Relaxed structures: C26H10N4

Hydrostatic pressure was applied to C26H10N4. The atoms and the lattice relaxed at each pressure.

C26H10N4 (P-1), relaxed in r2SCAN+D3(BJ) (our DFT code) (doubtful: two programs disagree under rVV10):
{"group": "P-1", "cell": {"a": 3.845, "b": 9.546, "c": 11.859, "alpha": 87.42, "beta": 89.87, "gamma": 84.96}, "sites": [["C", "2i", 0.0001, 0.7284, 0.6899], ["C", "2i", 0.0607, 0.2008, 0.1132], ["C", "2i", 0.068, 0.242, 0.4252], ["C", "2i", 0.0915, 0.6705, 0.4925], ["C", "2i", 0.124, 0.6765, 0.9218], ["C", "2i", 0.1336, 0.1714, 0.2295], ["C", "2i", 0.1979, 0.6035, 0.7298], ["C", "2i", 0.253, 0.5775, 0.8427], ["C", "2i", 0.2841, 0.1213, 0.4646], ["C", "2i", 0.3318, 0.0484, 0.2682], ["C", "2i", 0.3671, 0.0965, 0.5785], ["C", "2i", 0.4202, 0.022, 0.384], ["C", "2i", 0.4522, 0.9458, 0.1911], ["H", "2i", 0.1605, 0.1267, 0.0521], ["H", "2i", 0.1729, 0.6559, 0.0111], ["H", "2i", 0.2678, 0.1719, 0.6388], ["H", "2i", 0.3017, 0.5288, 0.6697], ["H", "2i", 0.3981, 0.4803, 0.8718], ["N", "2i", 0.2294, 0.6079, 0.4214], ["N", "2i", 0.4463, 0.1418, 0.8682]]}

C26H10N4 (P-1), relaxed in rVV10 (our DFT code) (doubtful: two programs disagree under rVV10):
{"group": "P-1", "cell": {"a": 3.887, "b": 9.421, "c": 11.829, "alpha": 92.81, "beta": 90.03, "gamma": 94.96}, "sites": [["C", "2i", 0.0058, 0.2748, 0.6923], ["C", "2i", 0.0553, 0.7969, 0.1093], ["C", "2i", 0.0622, 0.7554, 0.424], ["C", "2i", 0.0983, 0.3321, 0.4929], ["C", "2i", 0.1278, 0.8271, 0.2267], ["C", "2i", 0.1283, 0.3283, 0.9266], ["C", "2i", 0.2029, 0.402, 0.7331], ["C", "2i", 0.2569, 0.429, 0.8472], ["C", "2i", 0.2812, 0.8774, 0.4639], ["C", "2i", 0.3261, 0.9524, 0.2661], ["C", "2i", 0.3672, 0.902, 0.5787], ["C", "2i", 0.4172, 0.9783, 0.3829], ["C", "2i", 0.4434, 0.0578, 0.1892], ["H", "2i", 0.1556, 0.8719, 0.0477], ["H", "2i", 0.1758, 0.3496, 0.0168], ["H", "2i", 0.2681, 0.8253, 0.6393], ["H", "2i", 0.3072, 0.4781, 0.6729], ["H", "2i", 0.3994, 0.5285, 0.8769], ["N", "2i", 0.2354, 0.3939, 0.4201], ["N", "2i", 0.4576, 0.8514, 0.8694]]}

C26H10N4 (P-1), relaxed in LDA (VASP):
{"group": "P-1", "cell": {"a": 3.719, "b": 9.283, "c": 11.697, "alpha": 92.37, "beta": 90.48, "gamma": 94.11}, "sites": [["C", "2i", 0.0077, 0.2763, 0.6939], ["C", "2i", 0.0602, 0.7538, 0.4229], ["C", "2i", 0.0634, 0.7954, 0.1073], ["C", "2i", 0.102, 0.3348, 0.4941], ["C", "2i", 0.1235, 0.3303, 0.9289], ["C", "2i", 0.1312, 0.8256, 0.2251], ["C", "2i", 0.209, 0.4036, 0.7345], ["C", "2i", 0.2595, 0.4307, 0.8493], ["C", "2i", 0.2807, 0.8765, 0.4634], ["C", "2i", 0.3313, 0.9515, 0.265], ["C", "2i", 0.3649, 0.9009, 0.5789], ["C", "2i", 0.4189, 0.9782, 0.3824], ["C", "2i", 0.455, 0.0563, 0.1878], ["H", "2i", 0.1675, 0.3519, 0.021], ["H", "2i", 0.1726, 0.8707, 0.0443], ["H", "2i", 0.263, 0.822, 0.6404], ["H", "2i", 0.3225, 0.48, 0.6728], ["H", "2i", 0.4067, 0.5319, 0.8798], ["N", "2i", 0.2424, 0.3981, 0.4211], ["N", "2i", 0.4392, 0.8526, 0.8714]]}

C26H10N4 (P-1), relaxed in r2SCAN+rVV10 (our DFT code):
{"group": "P-1", "cell": {"a": 3.815, "b": 9.524, "c": 11.858, "alpha": 92.45, "beta": 90.01, "gamma": 94.75}, "sites": [["C", "2i", 0.0007, 0.2717, 0.6902], ["C", "2i", 0.0596, 0.7998, 0.1129], ["C", "2i", 0.0677, 0.7577, 0.425], ["C", "2i", 0.0923, 0.3301, 0.4928], ["C", "2i", 0.1249, 0.3232, 0.9223], ["C", "2i", 0.1328, 0.8288, 0.2292], ["C", "2i", 0.1987, 0.3968, 0.7301], ["C", "2i", 0.2537, 0.4226, 0.8432], ["C", "2i", 0.284, 0.8785, 0.4645], ["C", "2i", 0.3313, 0.952, 0.268], ["C", "2i", 0.3671, 0.9031, 0.5785], ["C", "2i", 0.4199, 0.9782, 0.3839], ["C", "2i", 0.4522, 0.0549, 0.1909], ["H", "2i", 0.1593, 0.8742, 0.0517], ["H", "2i", 0.1739, 0.3436, 0.0117], ["H", "2i", 0.2677, 0.8274, 0.6388], ["H", "2i", 0.3026, 0.4718, 0.67], ["H", "2i", 0.3989, 0.5201, 0.8723], ["N", "2i", 0.2308, 0.3926, 0.4215], ["N", "2i", 0.4452, 0.8572, 0.8681]]}

C26H10N4 (P-1), at 2 GPa, relaxed in r2SCAN+D3(BJ) (our DFT code) (doubtful: two programs disagree under rVV10):
{"group": "P-1", "cell": {"a": 3.637, "b": 9.092, "c": 11.608, "alpha": 87.39, "beta": 89.43, "gamma": 86.33}, "sites": [["C", "2i", 0.0019, 0.7228, 0.6999], ["C", "2i", 0.0596, 0.1932, 0.1019], ["C", "2i", 0.0602, 0.2496, 0.4182], ["C", "2i", 0.1086, 0.6609, 0.4975], ["C", "2i", 0.1163, 0.6778, 0.9376], ["C", "2i", 0.1306, 0.1676, 0.2209], ["C", "2i", 0.1938, 0.5921, 0.7442], ["C", "2i", 0.2426, 0.5693, 0.8601], ["C", "2i", 0.2792, 0.1248, 0.4612], ["C", "2i", 0.3272, 0.0398, 0.2636], ["C", "2i", 0.3613, 0.1038, 0.5776], ["C", "2i", 0.4197, 0.0179, 0.3817], ["C", "2i", 0.4467, 0.9261, 0.1902], ["H", "2i", 0.1577, 0.1116, 0.0422], ["H", "2i", 0.159, 0.6598, 0.0292], ["H", "2i", 0.259, 0.185, 0.6372], ["H", "2i", 0.2976, 0.5107, 0.6851], ["H", "2i", 0.3798, 0.4669, 0.8924], ["N", "2i", 0.2497, 0.6034, 0.4205], ["N", "2i", 0.446, 0.1738, 0.8616]]}

C26H10N4 (P-1), at 2 GPa, relaxed in rVV10 (Quantum ESPRESSO) (doubtful: two programs disagree under rVV10):
{"group": "P-1", "cell": {"a": 3.642, "b": 9.047, "c": 11.618, "alpha": 87.46, "beta": 89.32, "gamma": 86.47}, "sites": [["C", "2i", 0.0042, 0.721, 0.701], ["C", "2i", 0.056, 0.1929, 0.0999], ["C", "2i", 0.057, 0.2515, 0.4177], ["C", "2i", 0.1125, 0.6589, 0.4972], ["C", "2i", 0.1193, 0.6765, 0.9401], ["C", "2i", 0.1277, 0.1676, 0.2194], ["C", "2i", 0.1948, 0.5888, 0.7458], ["C", "2i", 0.2439, 0.5662, 0.8624], ["C", "2i", 0.2777, 0.1257, 0.4608], ["C", "2i", 0.3251, 0.0385, 0.2623], ["C", "2i", 0.3605, 0.105, 0.5779], ["C", "2i", 0.4185, 0.0175, 0.3811], ["C", "2i", 0.4438, 0.9229, 0.1893], ["H", "2i", 0.1536, 0.1097, 0.0395], ["H", "2i", 0.1621, 0.6586, 0.0326], ["H", "2i", 0.2578, 0.1877, 0.638], ["H", "2i", 0.2988, 0.5057, 0.6865], ["H", "2i", 0.3798, 0.4619, 0.895], ["N", "2i", 0.2537, 0.6021, 0.4183], ["N", "2i", 0.4466, 0.1798, 0.8617]]}

C26H10N4 (P-1), at 2 GPa, relaxed in LDA (VASP):
{"group": "P-1", "cell": {"a": 3.531, "b": 8.916, "c": 11.51, "alpha": 87.69, "beta": 89.5, "gamma": 87.41}, "sites": [["C", "2i", 0.0047, 0.7206, 0.7016], ["C", "2i", 0.0569, 0.252, 0.4174], ["C", "2i", 0.0608, 0.1936, 0.0993], ["C", "2i", 0.1131, 0.6579, 0.4975], ["C", "2i", 0.1172, 0.6758, 0.9407], ["C", "2i", 0.13, 0.1684, 0.2188], ["C", "2i", 0.1991, 0.5887, 0.7458], ["C", "2i", 0.2459, 0.5657, 0.8628], ["C", "2i", 0.2783, 0.126, 0.4607], ["C", "2i", 0.3285, 0.0391, 0.2619], ["C", "2i", 0.3595, 0.1056, 0.5781], ["C", "2i", 0.4194, 0.0174, 0.3809], ["C", "2i", 0.452, 0.9241, 0.1885], ["H", "2i", 0.1595, 0.6585, 0.0346], ["H", "2i", 0.1639, 0.1101, 0.0378], ["H", "2i", 0.2558, 0.19, 0.6388], ["H", "2i", 0.3097, 0.5055, 0.685], ["H", "2i", 0.3841, 0.4599, 0.8957], ["N", "2i", 0.257, 0.6, 0.4189], ["N", "2i", 0.4352, 0.1782, 0.8635]]}

C26H10N4 (P-1), at 2 GPa, relaxed in r2SCAN+rVV10 (our DFT code):
{"group": "P-1", "cell": {"a": 3.62, "b": 9.086, "c": 11.613, "alpha": 87.44, "beta": 89.44, "gamma": 86.47}, "sites": [["C", "2i", 0.0016, 0.723, 0.7002], ["C", "2i", 0.0602, 0.2497, 0.4178], ["C", "2i", 0.0603, 0.1923, 0.1017], ["C", "2i", 0.1091, 0.6607, 0.4979], ["C", "2i", 0.1155, 0.6786, 0.9381], ["C", "2i", 0.131, 0.1671, 0.2207], ["C", "2i", 0.1935, 0.5922, 0.7446], ["C", "2i", 0.2422, 0.5698, 0.8606], ["C", "2i", 0.2795, 0.1249, 0.461], ["C", "2i", 0.3281, 0.0394, 0.2636], ["C", "2i", 0.3608, 0.104, 0.5775], ["C", "2i", 0.4199, 0.0177, 0.3818], ["C", "2i", 0.4486, 0.9253, 0.1905], ["H", "2i", 0.1578, 0.6608, 0.0298], ["H", "2i", 0.1589, 0.1103, 0.042], ["H", "2i", 0.2581, 0.1855, 0.637], ["H", "2i", 0.2977, 0.5105, 0.6857], ["H", "2i", 0.3797, 0.4674, 0.8933], ["N", "2i", 0.2505, 0.6032, 0.4207], ["N", "2i", 0.4424, 0.1749, 0.8609]]}

C26H10N4 (P-1), at 4 GPa, relaxed in r2SCAN+D3(BJ) (our DFT code):
{"group": "P-1", "cell": {"a": 3.516, "b": 8.891, "c": 11.484, "alpha": 87.48, "beta": 88.91, "gamma": 87.01}, "sites": [["C", "2i", 0.0014, 0.7205, 0.7044], ["C", "2i", 0.0571, 0.2534, 0.415], ["C", "2i", 0.0605, 0.1876, 0.097], ["C", "2i", 0.1157, 0.6816, 0.9446], ["C", "2i", 0.1158, 0.6563, 0.499], ["C", "2i", 0.1314, 0.1651, 0.2171], ["C", "2i", 0.1924, 0.5878, 0.7508], ["C", "2i", 0.2419, 0.5684, 0.868], ["C", "2i", 0.2773, 0.1266, 0.4597], ["C", "2i", 0.3296, 0.0357, 0.2615], ["C", "2i", 0.3557, 0.1071, 0.5774], ["C", "2i", 0.422, 0.0162, 0.3808], ["C", "2i", 0.4542, 0.9169, 0.1904], ["H", "2i", 0.1572, 0.6659, 0.0372], ["H", "2i", 0.1603, 0.1021, 0.0381], ["H", "2i", 0.25, 0.1909, 0.6368], ["H", "2i", 0.2965, 0.5026, 0.6926], ["H", "2i", 0.3794, 0.4648, 0.902], ["N", "2i", 0.2566, 0.6018, 0.4184], ["N", "2i", 0.4275, 0.1887, 0.8563]]}

C26H10N4 (P-1), at 4 GPa, relaxed in rVV10 (Quantum ESPRESSO):
{"group": "P-1", "cell": {"a": 3.527, "b": 8.882, "c": 11.51, "alpha": 87.55, "beta": 88.76, "gamma": 87.09}, "sites": [["C", "2i", 0.0026, 0.7194, 0.7051], ["C", "2i", 0.0552, 0.2547, 0.4148], ["C", "2i", 0.0575, 0.1869, 0.0957], ["C", "2i", 0.1186, 0.6814, 0.9463], ["C", "2i", 0.1186, 0.6549, 0.4987], ["C", "2i", 0.1295, 0.1648, 0.2161], ["C", "2i", 0.192, 0.5856, 0.7519], ["C", "2i", 0.2426, 0.5666, 0.8696], ["C", "2i", 0.2762, 0.1272, 0.4595], ["C", "2i", 0.3283, 0.0347, 0.2607], ["C", "2i", 0.3552, 0.1078, 0.5776], ["C", "2i", 0.4213, 0.0158, 0.3803], ["C", "2i", 0.4523, 0.9146, 0.1898], ["H", "2i", 0.1562, 0.0999, 0.0363], ["H", "2i", 0.1608, 0.6657, 0.0396], ["H", "2i", 0.249, 0.1927, 0.6375], ["H", "2i", 0.2955, 0.4987, 0.6935], ["H", "2i", 0.3793, 0.4615, 0.9036], ["N", "2i", 0.2592, 0.601, 0.4165], ["N", "2i", 0.4264, 0.1931, 0.8559]]}

C26H10N4 (P-1), at 4 GPa, relaxed in LDA (VASP):
{"group": "P-1", "cell": {"a": 3.418, "b": 8.745, "c": 11.394, "alpha": 87.69, "beta": 88.9, "gamma": 88.15}, "sites": [["C", "2i", 0.0037, 0.7187, 0.7057], ["C", "2i", 0.0547, 0.2555, 0.4145], ["C", "2i", 0.0605, 0.1876, 0.0948], ["C", "2i", 0.1184, 0.6806, 0.9472], ["C", "2i", 0.1191, 0.654, 0.4987], ["C", "2i", 0.1307, 0.1657, 0.2155], ["C", "2i", 0.1968, 0.5853, 0.7522], ["C", "2i", 0.2451, 0.5658, 0.8704], ["C", "2i", 0.2766, 0.1276, 0.4593], ["C", "2i", 0.3306, 0.0352, 0.2601], ["C", "2i", 0.3542, 0.1084, 0.5779], ["C", "2i", 0.4216, 0.0158, 0.3801], ["C", "2i", 0.4579, 0.9153, 0.189], ["H", "2i", 0.1603, 0.6659, 0.042], ["H", "2i", 0.1635, 0.1, 0.0344], ["H", "2i", 0.2475, 0.1951, 0.6385], ["H", "2i", 0.3068, 0.4983, 0.6922], ["H", "2i", 0.3839, 0.459, 0.9048], ["N", "2i", 0.262, 0.5996, 0.4163], ["N", "2i", 0.418, 0.1923, 0.8576]]}

C26H10N4 (P-1), at 4 GPa, relaxed in r2SCAN+rVV10 (our DFT code):
{"group": "P-1", "cell": {"a": 3.504, "b": 8.886, "c": 11.487, "alpha": 87.46, "beta": 88.86, "gamma": 87.17}, "sites": [["C", "2i", 0.001, 0.7205, 0.7047], ["C", "2i", 0.0572, 0.2535, 0.4147], ["C", "2i", 0.0611, 0.187, 0.0968], ["C", "2i", 0.1155, 0.6823, 0.945], ["C", "2i", 0.1161, 0.6561, 0.4992], ["C", "2i", 0.1319, 0.1649, 0.2169], ["C", "2i", 0.1924, 0.5879, 0.7513], ["C", "2i", 0.2418, 0.5688, 0.8685], ["C", "2i", 0.2773, 0.1266, 0.4595], ["C", "2i", 0.3301, 0.0355, 0.2615], ["C", "2i", 0.355, 0.1072, 0.5773], ["C", "2i", 0.4224, 0.0161, 0.3808], ["C", "2i", 0.4554, 0.9164, 0.1906], ["H", "2i", 0.1567, 0.6666, 0.0377], ["H", "2i", 0.1613, 0.1012, 0.038], ["H", "2i", 0.249, 0.1911, 0.6368], ["H", "2i", 0.2966, 0.5024, 0.6931], ["H", "2i", 0.3796, 0.465, 0.9027], ["N", "2i", 0.2571, 0.6019, 0.4184], ["N", "2i", 0.425, 0.1896, 0.8555]]}

C26H10N4 (P-1), at 6 GPa, relaxed in r2SCAN+D3(BJ) (our DFT code):
{"group": "P-1", "cell": {"a": 3.434, "b": 8.753, "c": 11.392, "alpha": 87.58, "beta": 88.65, "gamma": 87.57}, "sites": [["C", "2i", 0.0015, 0.7184, 0.7072], ["C", "2i", 0.055, 0.256, 0.4131], ["C", "2i", 0.0593, 0.1841, 0.0937], ["C", "2i", 0.1193, 0.6841, 0.949], ["C", "2i", 0.1223, 0.6534, 0.4997], ["C", "2i", 0.1306, 0.1639, 0.2147], ["C", "2i", 0.1923, 0.5843, 0.7549], ["C", "2i", 0.2444, 0.5677, 0.8729], ["C", "2i", 0.2763, 0.1279, 0.4588], ["C", "2i", 0.3304, 0.0336, 0.2602], ["C", "2i", 0.3525, 0.1091, 0.5774], ["C", "2i", 0.4231, 0.0152, 0.3801], ["C", "2i", 0.457, 0.9115, 0.1905], ["H", "2i", 0.1608, 0.0961, 0.0354], ["H", "2i", 0.161, 0.6699, 0.0423], ["H", "2i", 0.2445, 0.1944, 0.6369], ["H", "2i", 0.2958, 0.4964, 0.6972], ["H", "2i", 0.3834, 0.4634, 0.9079], ["N", "2i", 0.2619, 0.6012, 0.4166], ["N", "2i", 0.417, 0.1982, 0.8519]]}

C26H10N4 (P-1), at 6 GPa, relaxed in rVV10 (Quantum ESPRESSO):
{"group": "P-1", "cell": {"a": 3.444, "b": 8.762, "c": 11.421, "alpha": 87.56, "beta": 88.33, "gamma": 87.59}, "sites": [["C", "2i", 0.0014, 0.7178, 0.7079], ["C", "2i", 0.0538, 0.2572, 0.413], ["C", "2i", 0.0589, 0.183, 0.0926], ["C", "2i", 0.12, 0.6848, 0.9506], ["C", "2i", 0.123, 0.652, 0.4992], ["C", "2i", 0.1307, 0.1633, 0.2139], ["C", "2i", 0.191, 0.5832, 0.7561], ["C", "2i", 0.2436, 0.5671, 0.8745], ["C", "2i", 0.2753, 0.1283, 0.4586], ["C", "2i", 0.3306, 0.0324, 0.2594], ["C", "2i", 0.3507, 0.1096, 0.5776], ["C", "2i", 0.4233, 0.0149, 0.3798], ["C", "2i", 0.4574, 0.9092, 0.1901], ["H", "2i", 0.1599, 0.0938, 0.0338], ["H", "2i", 0.1623, 0.6705, 0.0445], ["H", "2i", 0.2419, 0.1957, 0.6376], ["H", "2i", 0.2941, 0.4937, 0.6983], ["H", "2i", 0.382, 0.4616, 0.9095], ["N", "2i", 0.2624, 0.6006, 0.4144], ["N", "2i", 0.4128, 0.2024, 0.8512]]}

C26H10N4 (P-1), at 8 GPa, relaxed in r2SCAN+D3(BJ) (our DFT code):
{"group": "P-1", "cell": {"a": 3.365, "b": 8.66, "c": 11.305, "alpha": 87.3, "beta": 87.85, "gamma": 87.98}, "sites": [["C", "2i", 0.0022, 0.2835, 0.2905], ["C", "2i", 0.0554, 0.2587, 0.4117], ["C", "2i", 0.0627, 0.1817, 0.0911], ["C", "2i", 0.1194, 0.6865, 0.9529], ["C", "2i", 0.1245, 0.6508, 0.4999], ["C", "2i", 0.1351, 0.1636, 0.2126], ["C", "2i", 0.1876, 0.5817, 0.7587], ["C", "2i", 0.2431, 0.5676, 0.8773], ["C", "2i", 0.2758, 0.1291, 0.4582], ["C", "2i", 0.335, 0.0326, 0.259], ["C", "2i", 0.3473, 0.1101, 0.5776], ["C", "2i", 0.4269, 0.0152, 0.3796], ["C", "2i", 0.4627, 0.9073, 0.191], ["H", "2i", 0.1636, 0.6734, 0.0465], ["H", "2i", 0.1658, 0.092, 0.0332], ["H", "2i", 0.2362, 0.1961, 0.6373], ["H", "2i", 0.2897, 0.4915, 0.7016], ["H", "2i", 0.384, 0.4631, 0.9129], ["N", "2i", 0.2651, 0.601, 0.4146], ["N", "2i", 0.4077, 0.2058, 0.8474]]}

C26H10N4 (P-1), at 8 GPa, relaxed in LDA (VASP):
{"group": "P-1", "cell": {"a": 3.277, "b": 8.531, "c": 11.23, "alpha": 87.36, "beta": 87.7, "gamma": 89.09}, "sites": [["C", "2i", 0.0026, 0.2855, 0.2891], ["C", "2i", 0.0545, 0.2607, 0.4111], ["C", "2i", 0.0627, 0.1818, 0.0893], ["C", "2i", 0.124, 0.6859, 0.955], ["C", "2i", 0.1265, 0.649, 0.4997], ["C", "2i", 0.1355, 0.1644, 0.2112], ["C", "2i", 0.19, 0.5792, 0.7601], ["C", "2i", 0.2462, 0.5653, 0.8795], ["C", "2i", 0.2756, 0.13, 0.4578], ["C", "2i", 0.3376, 0.0326, 0.2578], ["C", "2i", 0.3447, 0.111, 0.578], ["C", "2i", 0.4274, 0.0151, 0.3791], ["C", "2i", 0.467, 0.9063, 0.1901], ["H", "2i", 0.1679, 0.0895, 0.0303], ["H", "2i", 0.1709, 0.6746, 0.0508], ["H", "2i", 0.2326, 0.1997, 0.6389], ["H", "2i", 0.2973, 0.4869, 0.7016], ["H", "2i", 0.3893, 0.458, 0.9156], ["N", "2i", 0.2685, 0.5998, 0.4124], ["N", "2i", 0.3986, 0.209, 0.8477]]}
